Relaxed structures: Zn2PN3

A uniaxial stress strained Zn2PN3 along [100]. Positive strain is tensile. The atoms and the rest of the lattice relaxed, so that the only stress is the imposed one.

Zn2PN3 (Cmc21), relaxed in HSE06 (VASP):
{"group": "Cmc2_1", "cell": {"a": 9.361, "b": 5.464, "c": 4.921}, "sites": [["N", "4a", 0, 0.3835, 0.668], ["N", "8b", 0.1434, 0.1972, 0.0942], ["P", "4a", 0, 0.341, 0.0128], ["Zn", "8b", 0.1649, 0.1592, 0.5007]]}

Zn2PN3 (Cmc21), -2.4% uniaxial strain along [100], relaxed in HSE06 (VASP):
{"group": "Cmc2_1", "cell": {"a": 9.137, "b": 5.506, "c": 4.942}, "sites": [["N", "4a", 0, 0.3861, 0.6701], ["N", "8b", 0.1449, 0.1954, 0.0947], ["P", "4a", 0, 0.3416, 0.0132], ["Zn", "8b", 0.1634, 0.1567, 0.499]]}

Zn2PN3 (Cmc21), -2.4% uniaxial strain along [100], relaxed in PBEsol (VASP):
{"group": "Cmc2_1", "cell": {"a": 9.083, "b": 5.48, "c": 4.959}, "sites": [["N", "4a", 0, 0.3829, 0.6686], ["N", "8b", 0.1469, 0.1934, 0.0971], ["P", "4a", 0, 0.3406, 0.0132], ["Zn", "8b", 0.1629, 0.1567, 0.4974]]}

Zn2PN3 (Cmc21), -2.4% uniaxial strain along [100], relaxed in r2SCAN (VASP):
{"group": "Cmc2_1", "cell": {"a": 9.112, "b": 5.494, "c": 4.947}, "sites": [["N", "4a", 0, 0.3845, 0.6691], ["N", "8b", 0.1456, 0.195, 0.0958], ["P", "4a", 0, 0.3413, 0.0131], ["Zn", "8b", 0.1634, 0.1561, 0.4985]]}

Zn2PN3 (Cmc21), -1.2% uniaxial strain along [100], relaxed in HSE06 (VASP):
{"group": "Cmc2_1", "cell": {"a": 9.249, "b": 5.485, "c": 4.932}, "sites": [["N", "4a", 0, 0.3848, 0.669], ["N", "8b", 0.1442, 0.1963, 0.0945], ["P", "4a", 0, 0.3413, 0.013], ["Zn", "8b", 0.1642, 0.158, 0.4999]]}

Zn2PN3 (Cmc21), -1.2% uniaxial strain along [100], relaxed in PBEsol (VASP):
{"group": "Cmc2_1", "cell": {"a": 9.194, "b": 5.457, "c": 4.95}, "sites": [["N", "4a", 0, 0.3814, 0.6674], ["N", "8b", 0.1461, 0.1943, 0.0969], ["P", "4a", 0, 0.3403, 0.013], ["Zn", "8b", 0.1638, 0.1581, 0.4983]]}

Zn2PN3 (Cmc21), -1.2% uniaxial strain along [100], relaxed in r2SCAN (VASP):
{"group": "Cmc2_1", "cell": {"a": 9.224, "b": 5.472, "c": 4.936}, "sites": [["N", "4a", 0, 0.3832, 0.668], ["N", "8b", 0.1448, 0.1957, 0.0954], ["P", "4a", 0, 0.3408, 0.0129], ["Zn", "8b", 0.1641, 0.1578, 0.4995]]}

Zn2PN3 (Cmc21), +1.2% uniaxial strain along [100], relaxed in HSE06 (VASP):
{"group": "Cmc2_1", "cell": {"a": 9.474, "b": 5.443, "c": 4.91}, "sites": [["N", "4a", 0, 0.3823, 0.333], ["N", "8b", 0.1427, 0.198, 0.906], ["P", "4a", 0, 0.3407, 0.9874], ["Zn", "8b", 0.1655, 0.1604, 0.4984]]}

Zn2PN3 (Cmc21), +1.2% uniaxial strain along [100], relaxed in PBEsol (VASP):
{"group": "Cmc2_1", "cell": {"a": 9.418, "b": 5.412, "c": 4.929}, "sites": [["N", "4a", 0, 0.3786, 0.3347], ["N", "8b", 0.1446, 0.196, 0.9035], ["P", "4a", 0, 0.3397, 0.9874], ["Zn", "8b", 0.1654, 0.1607, 0.5001]]}

Zn2PN3 (Cmc21), +1.2% uniaxial strain along [100], relaxed in r2SCAN (VASP):
{"group": "Cmc2_1", "cell": {"a": 9.448, "b": 5.43, "c": 4.915}, "sites": [["N", "4a", 0, 0.3807, 0.334], ["N", "8b", 0.1434, 0.1973, 0.905], ["P", "4a", 0, 0.3402, 0.9875], ["Zn", "8b", 0.1656, 0.1603, 0.4989]]}

Zn2PN3 (Cmc21), +2.4% uniaxial strain along [100], relaxed in HSE06 (VASP):
{"group": "Cmc2_1", "cell": {"a": 9.586, "b": 5.422, "c": 4.899}, "sites": [["N", "4a", 0, 0.3811, 0.3339], ["N", "8b", 0.142, 0.1989, 0.9063], ["P", "4a", 0, 0.3405, 0.9876], ["Zn", "8b", 0.166, 0.1614, 0.4977]]}

Zn2PN3 (Cmc21), +2.4% uniaxial strain along [100], relaxed in PBEsol (VASP):
{"group": "Cmc2_1", "cell": {"a": 9.529, "b": 5.391, "c": 4.918}, "sites": [["N", "4a", 0, 0.3772, 0.3356], ["N", "8b", 0.1439, 0.197, 0.9038], ["P", "4a", 0, 0.3395, 0.9875], ["Zn", "8b", 0.1662, 0.1617, 0.4993]]}

Zn2PN3 (Cmc21), +2.4% uniaxial strain along [100], relaxed in r2SCAN (VASP):
{"group": "Cmc2_1", "cell": {"a": 9.56, "b": 5.406, "c": 4.905}, "sites": [["N", "4a", 0, 0.3794, 0.3347], ["N", "8b", 0.1427, 0.1981, 0.9052], ["P", "4a", 0, 0.3399, 0.9875], ["Zn", "8b", 0.1662, 0.1617, 0.4983]]}

Zn2PN3 (Cmc21), +2.4% uniaxial strain along [100], other dimensions held, relaxed in HSE06 (VASP):
{"group": "Cmc2_1", "cell": {"a": 9.586, "b": 5.464, "c": 4.921}, "sites": [["N", "4a", 0, 0.3823, 0.3328], ["N", "8b", 0.142, 0.199, 0.9064], ["P", "4a", 0, 0.341, 0.9871], ["Zn", "8b", 0.1659, 0.1603, 0.4983]]}

Zn2PN3 (Cmc21), +2.4% uniaxial strain along [100], other dimensions held, relaxed in PBEsol (VASP):
{"group": "Cmc2_1", "cell": {"a": 9.529, "b": 5.434, "c": 4.939}, "sites": [["N", "4a", 0, 0.3785, 0.3347], ["N", "8b", 0.1439, 0.197, 0.9039], ["P", "4a", 0, 0.3399, 0.9871], ["Zn", "8b", 0.166, 0.1605, 0.4998]]}

Zn2PN3 (Cmc21), +2.4% uniaxial strain along [100], other dimensions held, relaxed in r2SCAN (VASP):
{"group": "Cmc2_1", "cell": {"a": 9.56, "b": 5.451, "c": 4.925}, "sites": [["N", "4a", 0, 0.3805, 0.334], ["N", "8b", 0.1427, 0.1984, 0.9053], ["P", "4a", 0, 0.3406, 0.9872], ["Zn", "8b", 0.1661, 0.1599, 0.4987]]}
